Relaxed structures: GeS

Biaxial strain was applied to GeS in the (0001) plane. Positive strain is tensile. The atoms and the rest of the lattice relaxed, so that the only stress is the imposed one.

GeS (P3m1), relaxed in rev-vdW-DF2 (Quantum ESPRESSO):
{"group": "P3m1", "cell": {"a": 3.528, "c": 4.353}, "sites": [["Ge", "1a", 0, 0, 0.9811], ["S", "1b", "1/3", "2/3", 0.2937]]}

GeS (P3m1), -1% biaxial strain in the (0001) plane, relaxed in r2SCAN+rVV10 (VASP):
{"group": "P3m1", "cell": {"a": 3.431, "c": 4.584}, "sites": [["Ge", "1a", 0, 0, 0.9892], ["S", "1b", "1/3", "2/3", 0.2856]]}

GeS (P3m1), -1% biaxial strain in the (0001) plane, relaxed in rev-vdW-DF2 (Quantum ESPRESSO):
{"group": "P3m1", "cell": {"a": 3.492, "c": 4.414}, "sites": [["Ge", "1a", 0, 0, 0.982], ["S", "1b", "1/3", "2/3", 0.2928]]}

GeS (P3m1), -1% biaxial strain in the (0001) plane, relaxed in LDA (ABINIT) (doubtful: it relaxed to a cell whose proportions differ from the given one's by over 8%):
{"group": "P3m1", "cell": {"a": 3.405, "c": 4.065}, "sites": [["Ge", "1a", 0, 0, 0.9678], ["S", "1b", "1/3", "2/3", 0.307]]}

GeS (P3m1), +1% biaxial strain in the (0001) plane, relaxed in r2SCAN+rVV10 (VASP):
{"group": "P3m1", "cell": {"a": 3.5, "c": 4.48}, "sites": [["Ge", "1a", 0, 0, 0.988], ["S", "1b", "1/3", "2/3", 0.2868]]}

GeS (P3m1), +1% biaxial strain in the (0001) plane, relaxed in rev-vdW-DF2 (Quantum ESPRESSO):
{"group": "P3m1", "cell": {"a": 3.563, "c": 4.3}, "sites": [["Ge", "1a", 0, 0, 0.9803], ["S", "1b", "1/3", "2/3", 0.2945]]}

GeS (P3m1), +1% biaxial strain in the (0001) plane, relaxed in LDA (ABINIT) (doubtful: it relaxed to a cell whose proportions differ from the given one's by over 8%):
{"group": "P3m1", "cell": {"a": 3.474, "c": 4.0}, "sites": [["Ge", "1a", 0, 0, 0.9672], ["S", "1b", "1/3", "2/3", 0.3076]]}

GeS (P3m1), +2% biaxial strain in the (0001) plane, relaxed in r2SCAN+rVV10 (VASP):
{"group": "P3m1", "cell": {"a": 3.535, "c": 4.43}, "sites": [["Ge", "1a", 0, 0, 0.9874], ["S", "1b", "1/3", "2/3", 0.2874]]}

GeS (P3m1), +2% biaxial strain in the (0001) plane, relaxed in rev-vdW-DF2 (Quantum ESPRESSO):
{"group": "P3m1", "cell": {"a": 3.598, "c": 4.243}, "sites": [["Ge", "1a", 0, 0, 0.9793], ["S", "1b", "1/3", "2/3", 0.2955]]}

GeS (P3m1), +2% biaxial strain in the (0001) plane, relaxed in LDA (ABINIT) (doubtful: it relaxed to a cell whose proportions differ from the given one's by over 8%):
{"group": "P3m1", "cell": {"a": 3.508, "c": 3.968}, "sites": [["Ge", "1a", 0, 0, 0.967], ["S", "1b", "1/3", "2/3", 0.3078]]}

GeS (P3m1), +2% biaxial strain in the (0001) plane, other dimensions held, relaxed in r2SCAN+rVV10 (VASP):
{"group": "P3m1", "cell": {"a": 3.535, "c": 4.532}, "sites": [["Ge", "1a", 0, 0, 0.9908], ["S", "1b", "1/3", "2/3", 0.284]]}

GeS (P3m1), +2% biaxial strain in the (0001) plane, other dimensions held, relaxed in rev-vdW-DF2 (Quantum ESPRESSO):
{"group": "P3m1", "cell": {"a": 3.598, "c": 4.356}, "sites": [["Ge", "1a", 0, 0, 0.9836], ["S", "1b", "1/3", "2/3", 0.2912]]}

GeS (P3m1), +2% biaxial strain in the (0001) plane, other dimensions held, relaxed in LDA (ABINIT) (doubtful: it relaxed to a cell whose proportions differ from the given one's by over 8%):
{"group": "P3m1", "cell": {"a": 3.508, "c": 4.038}, "sites": [["Ge", "1a", 0, 0, 0.9702], ["S", "1b", "1/3", "2/3", 0.3046]]}
